Relaxed structures: Mo3S2SeTe3

Sheets with different numbers of layers were taken from layered Mo3S2SeTe3, stacked as in the bulk. Each sheet stands free in vacuum, and its atoms and in-plane lattice relaxed.

A sheet of Mo3S2SeTe3 (Cm), 1 layer, relaxed in r2SCAN+rVV10:
9
Lattice="3.3713 0 0 -1.6856 8.7006 0 0 0 16.9532" pbc="T T F"
Te 1.686 1.02 6.544
Te 1.686 6.712 6.574
Se 0 3.868 6.942
Mo 1.686 8.694 8.413
Mo 1.686 2.868 8.528
Mo 0 5.835 8.511
S 1.686 0.895 9.901
S 1.686 6.833 9.932
Te 0 3.873 10.417

A sheet of Mo3S2SeTe3 (Cm), 1 layer, relaxed in rVV10:
9
Lattice="3.4214 0 0 -1.7107 8.8197 0 0 0 16.9532" pbc="T T F"
Te 1.711 1.035 6.51
Te 1.711 6.802 6.541
Se 0 3.921 6.918
Mo 1.711 8.813 8.414
Mo 1.711 2.906 8.533
Mo 0 5.917 8.517
S 1.711 0.906 9.92
S 1.711 6.927 9.953
Te 0 3.927 10.456

A sheet of Mo3S2SeTe3 (Cm), 2 layers, relaxed in r2SCAN+rVV10:
18
Lattice="3.3753 0 0 -1.6877 8.6992 0 0 0 23.7674" pbc="T T F"
Te 1.688 1.002 6.534
Te 1.688 6.693 6.558
Se 0 3.846 6.932
Mo 1.688 8.673 8.4
Mo 1.688 2.85 8.521
Mo 0 5.817 8.494
S 1.688 0.873 9.889
S 1.688 6.812 9.916
Te 0 3.861 10.408
Te 0 1.251 13.361
Te 0 6.944 13.391
Se 1.688 4.1 13.785
Mo 1.688 0.227 15.235
Mo 1.688 6.074 15.338
Mo 0 3.094 15.361
S 0 1.122 16.726
S 0 7.068 16.758
Te 1.688 4.106 17.246

A sheet of Mo3S2SeTe3 (Cm), 2 layers, relaxed in rVV10:
18
Lattice="3.4274 0 0 -1.7137 8.8222 0 0 0 23.7674" pbc="T T F"
Te 1.714 1.016 6.502
Te 1.714 6.785 6.528
Se 0 3.9 6.909
Mo 1.714 8.795 8.403
Mo 1.714 2.888 8.527
Mo 0 5.901 8.501
S 1.714 0.883 9.91
S 1.714 6.908 9.94
Te 0 3.916 10.445
Te 0 1.27 13.324
Te 0 7.042 13.356
Se 1.714 4.159 13.765
Mo 1.714 0.23 15.233
Mo 1.714 6.165 15.342
Mo 0 3.135 15.366
S 0 1.136 16.742
S 0 7.17 16.777
Te 1.714 4.166 17.283
